Relaxed structures: CrI3

In a sheet of CrI3, one Cr atom in 8 was replaced by Ti or Mn. All runs used one cell of 32 atoms, in which the atoms and the in-plane lattice relaxed.

A sheet of CrI3, spin-polarized, relaxed in r2SCAN (our DFT code):
32
Lattice="13.9505 0 0 -6.9753 12.0815 0 0 0 16.1549" pbc="T T F"
I 2.244 0.141 6.511
I 9.219 0.141 6.511
I 5.731 1.873 6.511
I 12.707 1.873 6.511
I 2.488 4.027 6.511
I 9.463 4.027 6.511
I -1.244 6.182 6.511
I 5.731 6.182 6.511
I 2.244 7.913 6.511
I 9.219 7.913 6.511
I -1 10.068 6.511
I 5.976 10.068 6.511
Cr 0 0 8.077
Cr 6.975 0 8.077
Cr 3.488 2.014 8.077
Cr 10.463 2.014 8.077
Cr -3.488 6.041 8.077
Cr 3.488 6.041 8.077
Cr 0 8.054 8.077
Cr 6.975 8.054 8.077
I 4.732 0.141 9.644
I 11.707 0.141 9.644
I 1.244 1.873 9.644
I 8.219 1.873 9.644
I 4.487 4.027 9.644
I 11.463 4.027 9.644
I 1.244 6.182 9.644
I 8.219 6.182 9.644
I -2.244 7.913 9.644
I 4.732 7.913 9.644
I 1 10.068 9.644
I 7.975 10.068 9.644

A sheet of CrI3, spin-polarized, relaxed in BLYP (SIESTA):
32
Lattice="14.5048 0 0 -7.2524 12.5615 0 0 0 16.1549" pbc="T T F"
I 2.31 0.186 6.472
I 9.563 0.186 6.472
I 5.936 1.908 6.472
I 13.189 1.908 6.472
I 2.632 4.187 6.472
I 9.884 4.187 6.472
I -1.316 6.466 6.472
I 5.936 6.466 6.472
I 2.31 8.189 6.472
I 9.563 8.189 6.472
I -0.994 10.468 6.472
I 6.258 10.468 6.472
Cr 0 0 8.077
Cr 7.252 0 8.077
Cr 3.626 2.094 8.077
Cr 10.879 2.094 8.077
Cr -3.626 6.281 8.077
Cr 3.626 6.281 8.077
Cr 0 8.374 8.077
Cr 7.252 8.374 8.077
I 4.942 0.186 9.683
I 12.195 0.186 9.683
I 1.316 1.908 9.683
I 8.568 1.908 9.683
I 4.62 4.187 9.683
I 11.873 4.187 9.683
I 1.316 6.466 9.683
I 8.568 6.466 9.683
I -2.31 8.189 9.683
I 4.942 8.189 9.683
I 0.994 10.468 9.683
I 8.247 10.468 9.683

Ti substituting for Cr in a sheet of CrI3, 1 in 8, spin-polarized, relaxed in r2SCAN (our DFT code):
32
Lattice="14.0122 0 0 -7.0061 12.1349 0 0 0 16.1549" pbc="T T F"
I 9.253 0.145 6.522
I 2.288 0.2 6.471
I 5.782 1.89 6.513
I 12.695 1.882 6.471
I 2.505 4.049 6.522
I 9.484 4.062 6.513
I -1.253 6.215 6.513
I 5.752 6.182 6.513
I 2.25 7.942 6.513
I 9.261 7.941 6.522
I -0.997 10.113 6.513
I 6.035 10.053 6.471
Ti 0 0 8.077
Cr 7.006 0.001 8.077
Cr 3.537 2.042 8.077
Cr 10.475 2.042 8.077
Cr -3.504 6.067 8.077
Cr 3.504 6.067 8.077
Cr 0 8.09 8.077
Cr 7.006 8.051 8.077
I 4.759 0.145 9.633
I 8.23 1.89 9.642
I 11.507 4.049 9.633
I 4.528 4.062 9.642
I 1.253 6.215 9.641
I 8.26 6.182 9.642
I -2.25 7.942 9.641
I 4.752 7.941 9.633
I 0.997 10.113 9.641
I 11.724 0.2 9.684
I 1.317 1.882 9.684
I 7.977 10.053 9.684

Ti substituting for Cr in a sheet of CrI3, 1 in 8, spin-polarized, relaxed in PBEsol (our DFT code):
32
Lattice="13.7034 0 0 -6.8517 11.8675 0 0 0 16.1549" pbc="T T F"
I 9.053 0.127 6.546
I 2.241 0.194 6.491
I 12.415 1.844 6.491
I 5.665 1.86 6.54
I 2.435 3.964 6.546
I 9.26 3.976 6.54
I 5.63 6.031 6.54
I -1.217 6.066 6.54
I 2.207 7.781 6.54
I 9.067 7.777 6.546
I 5.899 9.83 6.491
I -0.99 9.888 6.54
Ti 0 0 8.077
Cr 3.464 2 8.077
Cr 10.24 2 8.077
Cr -3.424 5.935 8.077
Cr 3.424 5.935 8.077
Cr 0 7.912 8.077
Cr 6.852 7.868 8.077
Cr 0 11.865 8.077
I 4.65 0.127 9.609
I 8.038 1.86 9.615
I 4.444 3.976 9.615
I 11.268 3.964 9.609
I 8.073 6.031 9.615
I 1.217 6.066 9.615
I -2.207 7.781 9.615
I 4.636 7.777 9.609
I 0.99 9.888 9.615
I 11.462 0.194 9.664
I 1.289 1.844 9.664
I 7.804 9.83 9.664

Ti substituting for Cr in a sheet of CrI3, 1 in 8, spin-polarized, relaxed in BLYP (SIESTA):
32
Lattice="14.5728 0 0 -7.2864 12.6204 0 0 0 16.1549" pbc="T T F"
I 2.333 0.252 6.433
I 13.188 1.895 6.433
I 6.338 10.473 6.433
I 9.597 0.186 6.481
I 5.987 1.924 6.474
I 2.649 4.216 6.481
I 9.913 4.223 6.474
I -1.324 6.502 6.475
I 5.959 6.473 6.474
I 2.317 8.223 6.475
I 9.613 8.219 6.481
I -0.994 10.516 6.475
Ti 0 0 8.077
Cr 3.678 2.124 8.077
Cr 10.895 2.124 8.077
Cr -3.642 6.311 8.077
Cr 3.642 6.311 8.077
Cr 0 8.414 8.077
Cr 7.286 8.373 8.077
Cr 0 12.619 8.077
I 4.976 0.186 9.674
I 12.239 0.252 9.722
I 1.385 1.895 9.722
I 8.585 1.924 9.681
I 4.66 4.223 9.681
I 11.924 4.216 9.674
I 1.324 6.502 9.68
I 8.614 6.473 9.681
I -2.317 8.223 9.68
I 4.96 8.219 9.674
I 0.994 10.516 9.68
I 8.235 10.473 9.722

Mn substituting for Cr in a sheet of CrI3, 1 in 8, spin-polarized, relaxed in r2SCAN (our DFT code):
32
Lattice="13.9781 0 0 -6.9891 12.1054 0 0 0 16.1549" pbc="T T F"
I 9.232 0.144 6.515
I 2.295 0.168 6.483
I 5.754 1.88 6.512
I 12.686 1.903 6.483
I 2.498 4.038 6.515
I 9.473 4.043 6.512
I -1.248 6.196 6.513
I 5.741 6.182 6.512
I 2.247 7.926 6.513
I 9.238 7.923 6.515
I 5.987 10.034 6.483
I -0.999 10.088 6.513
Mn 0 0 8.077
Cr 6.989 0 8.077
Cr 3.509 2.026 8.077
Cr 10.47 2.026 8.077
Cr -3.495 6.053 8.077
Cr 3.495 6.053 8.077
Cr 0 8.07 8.077
Cr 6.989 8.054 8.077
I 4.746 0.144 9.64
I 8.224 1.88 9.643
I 4.505 4.043 9.643
I 11.48 4.038 9.64
I 1.248 6.196 9.642
I 8.237 6.182 9.643
I -2.247 7.926 9.642
I 4.741 7.923 9.64
I 0.999 10.088 9.642
I 11.684 0.168 9.672
I 1.293 1.903 9.672
I 7.991 10.034 9.672

Mn substituting for Cr in a sheet of CrI3, 1 in 8, spin-polarized, relaxed in PBEsol (our DFT code):
32
Lattice="13.6479 0 0 -6.8239 11.8194 0 0 0 16.1549" pbc="T T F"
I 2.236 0.145 6.514
I 9.023 0.128 6.54
I 5.622 1.849 6.537
I 12.404 1.864 6.514
I 2.423 3.942 6.54
I 9.236 3.945 6.537
I -1.211 6.036 6.539
I 5.614 6.026 6.537
I 2.202 7.752 6.539
I 9.026 7.75 6.54
I 5.831 9.81 6.514
I -0.991 9.851 6.539
Mn 0 0 8.077
Cr 6.824 0.002 8.077
Cr 3.422 1.976 8.077
Cr 10.226 1.976 8.077
Cr 3.414 5.909 8.077
Cr 10.234 5.909 8.077
Cr 0 7.88 8.077
Cr 6.824 7.868 8.077
I 4.625 0.128 9.615
I 11.412 0.145 9.641
I 8.026 1.849 9.617
I 1.244 1.864 9.641
I 4.412 3.945 9.617
I 11.225 3.942 9.615
I 1.211 6.036 9.616
I 8.034 6.026 9.617
I -2.202 7.752 9.616
I 4.622 7.75 9.615
I 7.816 9.81 9.641
I 0.991 9.851 9.616

Mn substituting for Cr in a sheet of CrI3, 1 in 8, spin-polarized, relaxed in BLYP (SIESTA):
32
Lattice="14.542 0 0 -7.271 12.5938 0 0 0 16.1549" pbc="T T F"
I 2.355 0.221 6.445
I 13.173 1.929 6.445
I 6.285 10.443 6.445
I 9.581 0.189 6.477
I 5.962 1.916 6.472
I 2.644 4.202 6.477
I 9.902 4.206 6.472
I -1.322 6.487 6.474
I 5.949 6.472 6.472
I 2.314 8.206 6.474
I 9.588 8.203 6.477
I -0.992 10.495 6.474
Mn 0 0 8.077
Cr 7.271 0.001 8.077
Cr 3.651 2.108 8.077
Cr 10.891 2.108 8.077
Cr -3.636 6.296 8.077
Cr 3.636 6.296 8.077
Cr 0 8.396 8.077
Cr 7.271 8.378 8.077
I 4.961 0.189 9.678
I 12.187 0.221 9.71
I 1.369 1.929 9.71
I 8.58 1.916 9.683
I 4.64 4.206 9.683
I 11.898 4.202 9.678
I 1.322 6.487 9.681
I 8.593 6.472 9.683
I -2.314 8.206 9.681
I 4.954 8.203 9.678
I 8.257 10.443 9.71
I 0.992 10.495 9.681
